Relaxed structures: Cd10SSe9

One point defect at a time was put into Cd10SSe9: Se vacancy (site 6 of 9); Se interstitial. The perfect cell has 40 atoms. Its lattice was held, and the atoms relaxed.

A neutral Se vacancy (site 6 of 9) in Cd10SSe9 (P1), 40-atom cell, relaxed in PBEsol:
39
Lattice="7.413 -4.2865 0.0017 -7.4127 -4.287 -0.0047 -1.2512 2.1494 -17.4725" pbc="T T T"
Cd 2.485 -4.219 -17.453
Cd -1.236 -6.334 -17.264
Cd -4.884 -4.228 -17.348
Cd -1.217 -2.089 -17.299
Se 2.506 -4.212 -14.826
S -1.199 -2.042 -14.758
S -1.244 -6.216 -14.697
Se -4.747 -4.162 -14.69
Cd 1.255 -2.014 -14.063
Cd -2.361 0.144 -14.079
Cd -6.222 -2.087 -13.937
Cd -2.285 -4.073 -13.466
Se 1.08 -2.116 -11.413
Se -2.377 -0.101 -11.43
Se -6.09 -1.949 -11.313
Cd -0.604 -4.171 -10.863
Cd -3.351 -2.563 -10.856
Cd 0.106 0.186 -10.479
Cd 3.308 -2.818 -10.365
Se -0.127 -4.343 -8.15
Se -3.713 -2.273 -8.128
Se 3.638 -2.24 -7.866
Se -0.04 -0.063 -7.866
Cd 2.354 -4.459 -7.141
Cd -1.249 -6.456 -7.048
Cd -4.972 -4.31 -7.011
Cd -1.3 -2.251 -7.039
Se 2.425 -4.318 -4.46
Se -1.254 -6.429 -4.408
Se -4.942 -4.303 -4.364
Se -1.23 -2.154 -4.396
Cd 1.212 -6.444 -3.46
Cd -2.462 -4.286 -3.457
Cd 4.909 -4.293 -3.518
Cd 1.238 -2.166 -3.419
Se 4.992 -4.224 -0.858
Se 1.238 -6.375 -0.817
Se -2.416 -4.239 -0.824
Se 1.267 -2.075 -0.742

A neutral Se interstitial in Cd10SSe9 (P1), 40-atom cell, relaxed in PBEsol:
41
Lattice="7.413 -4.2865 0.0017 -7.4127 -4.287 -0.0047 -1.2512 2.1494 -17.4725" pbc="T T T"
Cd 2.263 -0.134 -17.465
Cd -1.282 2.081 -17.415
S -0.912 -1.155 -15.636
S -1.202 -6.311 -14.903
Se 2.48 -4.421 -14.872
Se -5.05 -4.412 -14.835
Cd -2.479 0.234 -14.118
Cd -2.624 -4.501 -13.974
Cd -6.275 -2.23 -13.975
Se -1.174 -2.374 -13.742
Cd 1.463 -2.346 -13.709
Se -2.437 0.098 -11.45
Se -6.149 -2.14 -11.375
Se -2.428 -4.315 -11.307
Se 1.407 -2.138 -11.109
Cd -3.627 -2.088 -10.62
Cd 0.052 -4.282 -10.458
Cd 0.01 -0.002 -10.526
Cd 3.877 -2.154 -10.254
Se -3.693 -2.098 -7.978
Se -0.027 0.004 -7.896
Se 0.009 -4.292 -7.832
Se 3.743 -2.133 -7.681
Cd -4.953 -4.214 -7.111
Cd 2.478 -4.313 -6.968
Cd -1.256 -2.144 -7.018
Cd -1.172 -6.435 -6.919
Se -4.987 -4.231 -4.488
Se -1.3 -2.161 -4.4
Se -1.254 -6.445 -4.311
Se 2.444 -4.293 -4.348
Cd 1.209 -2.087 -3.651
Cd -2.554 -4.307 -3.55
Cd 1.22 -6.437 -3.469
Cd 4.914 -4.307 -3.476
Se 1.13 -2.141 -1.041
Se 1.172 -6.486 -0.862
Se -2.712 -4.387 -0.935
Se 4.914 -4.324 -0.848
Cd -0.21 -4.363 -0.328
Cd 3.656 -6.443 -0.017
